Crystal record: Ni2P2S3Te3 (Cm)

The starting structure is that of MnPS3 (C2/m), with Mn replaced by Ni and half of the S replaced by Te in one ordered arrangement.

Method
VASP relaxed the cell in rev-vdW-DF2, with PBE PAW potentials (P, S, Ni, Te), a 450 eV cutoff, Gaussian smearing of 0.1 eV.

Computing times, on virtual CPUs of a shared server
Method | k-points | One run
rev-vdW-DF2 (VASP) | 6×6×5 | 4 min on 4 CPUs
One run is the wall time to compute the 10-atom cell from scratch, at fixed geometry with those k-points, plus any analysis of its bands, orbitals and charges, which differs between methods.

The density of states is a broadened average over interpolated bands, and can be 20% or more from the value at the Fermi level itself. The orbitals' densities at the program's own Fermi level add up to more than the rev-vdW-DF2 density of states. Two such values in three are over 10% too low, and some by half. The properties listed below are for a state with no moment on Ni. The formation energy's elemental references include orthorhombic P and the S8 molecule.

Structure
The crystal is monoclinic (Cm). Its primitive cell in POSCAR format:
Ni2P2S3Te3
1.0
3.1041 -5.6438 0.0512
3.1041 5.6438 0.0512
-1.9275 0 6.2983
P S Ni Te
2 3 2 3
Direct
0.0983 0.0983 0.1764
0.9673 0.9673 0.825
0.4333 0.1252 0.2436
0.2631 0.2631 0.7432
0.1252 0.4333 0.2436
0.3262 0.6112 0.9889
0.6112 0.3262 0.9889
0.9222 0.5373 0.7683
0.716 0.716 0.254
0.5373 0.9222 0.7683

Stability
At 0 K, local-orbital LDA in the program SIESTA finds no imaginary vibration at the zone centre.

Properties
Formation energy (eV/atom): rev-vdW-DF2 gives −0.140
Volume per atom (Å³): rev-vdW-DF2 gives 22.18
Density of states at E_F (states/eV per atom): rev-vdW-DF2 gives 0.39

It has no band gap in rev-vdW-DF2.